Trigonal Ti3Co4Pt from first principles

Ti3Co4Pt was modelled from Ti3Co4Cu (R-3m) by replacing Cu by Pt.

Method
The geometry is from r2SCAN (our DFT code, 500 eV cutoff) under symmetry constraints. Values from the hybrid HSE06 (our DFT code), PBEsol (our DFT code) and the machine-learned potential PET-OMat-S follow a separate relaxation.

Computing times, on virtual CPUs of a shared AMD EPYC server
Method | k-points | One run
r2SCAN (our DFT code) | 10×10×10 | 73 s on 1 CPU
PBEsol (our DFT code) | 10×10×10 | 47 s on 1 CPU
r2SCAN (our DFT code, second run) | 10×10×10 | 73 s on 2 CPUs
rMS-RPBEl (VASP) | 10×10×10 | not given
HSE06 (our DFT code) | 8×8×8 | 48 s on 8 CPUs
PET-OMat-S | n/a | under 1 s on 1 CPU
One run is the wall time to compute the 8-atom cell from scratch, at fixed geometry with those k-points, plus any analysis of its bands, orbitals and charges, which differs between methods.

The properties listed below are for a state with no moment on Co. HSE06 tends to make a metal's bands too wide and its moments too large, so a GGA is often nearer to measurement. The density of states is a broadened average over interpolated bands, and can be 20% or more from the value at the Fermi level itself.

Structure
data_Ti3Co4Pt
_symmetry_space_group_name_H-M 'R-3m'
_symmetry_Int_Tables_number 166
_cell_length_a 4.13
_cell_length_b 4.13
_cell_length_c 20.47
_cell_angle_alpha 90
_cell_angle_beta 90
_cell_angle_gamma 120
loop_
_atom_site_label
_atom_site_fract_x
_atom_site_fract_y
_atom_site_fract_z
Ti1 0 0 0
Ti2 0 0 0.2388
Co1 0 0 0.1106
Co2 0 0 0.3714
Pt1 0 0 0.5

Properties
Property | Method and value
Formation energy (eV/atom) | r2SCAN gives −0.365, HSE06 gives −0.206, PBEsol gives −0.485, PET-OMat-S gives −0.457
Volume per atom (Å³) | r2SCAN gives 12.60, HSE06 gives 12.46, PBEsol gives 12.41, PET-OMat-S gives 12.93
Bulk modulus (GPa) | r2SCAN gives 216, HSE06 gives 223, PBEsol gives 219, PET-OMat-S gives 183
Density of states at E_F (states/eV per atom) | r2SCAN gives 0.68, HSE06 gives 0.45, PBEsol gives 0.73
Shear modulus (GPa) | r2SCAN gives 71, HSE06 gives 81, PBEsol gives 67, PET-OMat-S gives 56
Debye temperature from elasticity (K) | r2SCAN gives 394, HSE06 gives 419, PBEsol gives 383, PET-OMat-S gives 351

It has no band gap in r2SCAN. It has none in HSE06 either.

Stability
At 0 K, PBEsol finds no imaginary vibration at the zone centre.